Relaxed structures: Sr2Pd4Sn3As

One point defect at a time was put into Sr2Pd4Sn3As: Sn vacancy (4-fold site); Sn vacancy (5-fold site). The perfect cell has 30 atoms. Its lattice was held, and the atoms relaxed.

A neutral Sn vacancy (4-fold site) in Sr2Pd4Sn3As (P-4m2), 30-atom cell, relaxed in r2SCAN:
{"group": "C222", "cell": {"a": 6.553, "b": 19.659, "c": 10.56}, "sites": [["As", "2c", 0, 0.5, 0.5], ["As", "4h", 0, 0.165, 0.5], ["Pd", "2a", 0, 0, 0], ["Pd", "2b", 0, 0.5, 0], ["Pd", "4g", 0, 0.1599, 0], ["Pd", "4g", 0, 0.3415, 0], ["Pd", "4k", 0.25, 0.25, 0.6313], ["Pd", "8l", 0.2477, 0.0819, 0.3933], ["Sn", "4h", 0, 0.3285, 0.5], ["Sn", "4k", 0.25, 0.25, 0.8884], ["Sn", "8l", 0.2491, 0.0795, 0.1352], ["Sr", "4k", 0.25, 0.25, 0.2494], ["Sr", "8l", 0.247, 0.0824, 0.732]]}

A neutral Sn vacancy (4-fold site) in Sr2Pd4Sn3As (P-4m2), 30-atom cell, relaxed in PBEsol:
{"group": "C222", "cell": {"a": 6.482, "b": 19.447, "c": 10.518}, "sites": [["As", "2c", 0, 0.5, 0.5], ["As", "4h", 0, 0.1656, 0.5], ["Pd", "2a", 0, 0, 0], ["Pd", "2b", 0, 0.5, 0], ["Pd", "4g", 0, 0.159, 0], ["Pd", "4g", 0, 0.3421, 0], ["Pd", "4k", 0.25, 0.25, 0.6308], ["Pd", "8l", 0.2416, 0.08, 0.3955], ["Sn", "4h", 0, 0.3301, 0.5], ["Sn", "4k", 0.25, 0.25, 0.8872], ["Sn", "8l", 0.2491, 0.0793, 0.1383], ["Sr", "4k", 0.25, 0.25, 0.2499], ["Sr", "8l", 0.2475, 0.0828, 0.7332]]}

A neutral Sn vacancy (5-fold site) in Sr2Pd4Sn3As (P-4m2), 30-atom cell, relaxed in r2SCAN:
29
Lattice="4.6336 4.6336 0 9.2672 -4.6336 0 0 0 -10.5605" pbc="T T T"
Pd 4.634 0 -10.549
Sn 11.584 0 -9.355
Sn 2.304 0.038 -9.316
Sn 6.963 -0.038 -9.316
Sr 4.661 2.339 -7.909
Sr 9.24 2.295 -7.909
Sr 9.267 -2.317 -7.843
Pd 2.336 -0.022 -6.619
Pd 6.931 0.022 -6.619
Pd 11.584 0 -6.646
Sn 6.83 -2.312 -5.295
As 9.274 0.052 -5.267
Sn 2.437 2.312 -5.295
As 4.627 4.582 -5.267
As 4.634 0 -5.207
Sn 6.95 2.317 -5.217
Pd 9.267 -2.317 -4.291
Pd 4.651 2.337 -3.798
Pd 9.25 2.297 -3.798
Sr 11.584 0 -2.681
Sr 2.286 0.038 -2.625
Sr 6.981 -0.038 -2.625
Sn 9.408 2.202 -1.097
Sn 4.493 2.432 -1.097
Pd 9.268 -4.365 -0.061
Pd 7.285 -2.331 -0.097
Pd 11.249 -2.303 -0.097
Pd 9.266 -0.268 -0.061
Pd 6.95 2.317 -0.007

A neutral Sn vacancy (5-fold site) in Sr2Pd4Sn3As (P-4m2), 30-atom cell, relaxed in PBEsol:
29
Lattice="4.5837 4.5837 0 9.1674 -4.5837 0 0 0 -10.5182" pbc="T T T"
Pd 4.584 0 -10.496
Sn 2.277 0.046 -9.259
Sn 6.891 -0.046 -9.259
Sn 11.459 0 -9.317
Sr 4.608 2.311 -7.881
Sr 9.143 2.272 -7.881
Sr 9.167 -2.292 -7.827
Pd 2.299 -0.017 -6.587
Pd 6.868 0.017 -6.587
Pd 11.459 0 -6.634
Sn 6.782 -2.293 -5.27
Sn 2.385 2.293 -5.27
As 4.584 0 -5.19
As 9.175 0.037 -5.247
Sn 6.876 2.292 -5.194
As 4.576 4.546 -5.247
Pd 9.167 -2.292 -4.18
Pd 4.592 2.312 -3.794
Pd 9.159 2.272 -3.794
Sr 11.459 0 -2.653
Sr 2.254 0.034 -2.603
Sr 6.914 -0.034 -2.603
Sn 9.321 2.194 -1.109
Sn 4.43 2.39 -1.109
Pd 9.174 -4.332 -0.084
Pd 7.255 -2.309 -0.126
Pd 11.08 -2.275 -0.126
Pd 9.161 -0.251 -0.084
Pd 6.876 2.292 -0.009
